Computed properties of CdZn3Si2O8 (R-3m)

This crystal was modelled from CdZn3Sn2O8 (R-3m; itself made from Zn2SnO4 by substitution) by replacing Sn by Si.

Structure relaxed by r2SCAN in our DFT code. Also run on that structure: the hybrid HSE06 (our DFT code).

Computing times, on virtual CPUs of a shared AMD EPYC server
Method | k-points | One run
r2SCAN (our DFT code) | 5×5×5 | 28 s on 1 CPU
r2SCAN+rVV10 (our DFT code) | 5×5×5 | 45 s on 2 CPUs
LMBJ (VASP) | 5×5×5 | not given
HSE06 (our DFT code) | 3×3×3 | 37 s on 1 CPU
HISS (our DFT code) | 3×3×3 | 39 s on 1 CPU
HSE06+BSE (VASP) | 6×6×6 | not given
One run is the wall time to compute the 14-atom cell from scratch, at fixed geometry with those k-points, plus any analysis of its bands, orbitals and charges, which differs between methods. The time of a method with +BSE in its name includes its semilocal bands and screening, but not the run whose gap it borrows.

For the thermal conductivity, force constants were fitted to randomly displaced supercells, with k-meshes of their own, for the phonons' Boltzmann equation with three-phonon, four-phonon and isotope scattering. The crystal is perfect, ordered and at its 0 K volume, and conduction and scattering by electrons are left out. With r2SCAN or PBEsol, half of about 90 measured crystals came within a fifth and nine in ten within a factor of 2, not counting the softest and most anharmonic, for which no value is given. Heat that tunnels between modes is added, by Wigner's formula. Where vibrations are sensitive to thermal motion, as here, PBEsol has typically come out a sixth too low. A random alloy can conduct several times less than an ordered one, and tens of times less if its masses differ widely. A learned potential lacks long-range dipole forces, and is typically 10 to 25% from DFT.

Band gap (eV): r2SCAN gives 2.77, HSE06 gives 3.92
Formation energy (eV/atom): r2SCAN gives −2.072
Volume per atom (Å³): r2SCAN gives 10.19
Mean lattice thermal conductivity at 300 K (W/(m K)): r2SCAN gives 4.14

In r2SCAN the gap is direct; the valence edge is mainly O p; the conduction edge is mainly Zn s and O s. The hybrid HISS in our DFT code disagrees on the band gap, giving 5.06 eV. Excitons were added by the Bethe-Salpeter equation (HSE06+BSE, in VASP), on r2SCAN bands moved rigidly to the gap of HSE06. The equation's k-mesh and limited bands can put its refractive index 5% off, or 10% near the absorption edge. HSE06's gap is often 1 to 3 eV too narrow in a wide-gap crystal, and about 1 eV in a thin film, which puts the excitons too low by as much, and an index up to 15% too high. In HSE06+BSE, the mean refractive index at 589 nm is 1.92.

At 0 K, r2SCAN finds no imaginary vibration at the zone centre.

The crystal is trigonal (R-3m). Its primitive cell in POSCAR format:
CdZn3Si2O8
1.0
2.9485 1.7023 4.7377
-2.9485 1.7023 4.7377
0 -3.4047 4.7377
O Zn Cd Si
8 3 1 2
Direct
0.7325 0.7325 0.2774
0.7399 0.7399 0.7399
0.7325 0.2774 0.7325
0.2774 0.7325 0.7325
0.2675 0.2675 0.7226
0.2601 0.2601 0.2601
0.2675 0.7226 0.2675
0.7226 0.2675 0.2675
0 0 0.5
0 0.5 0
0.5 0 0
0 0 0
0.6218 0.6218 0.6218
0.3782 0.3782 0.3782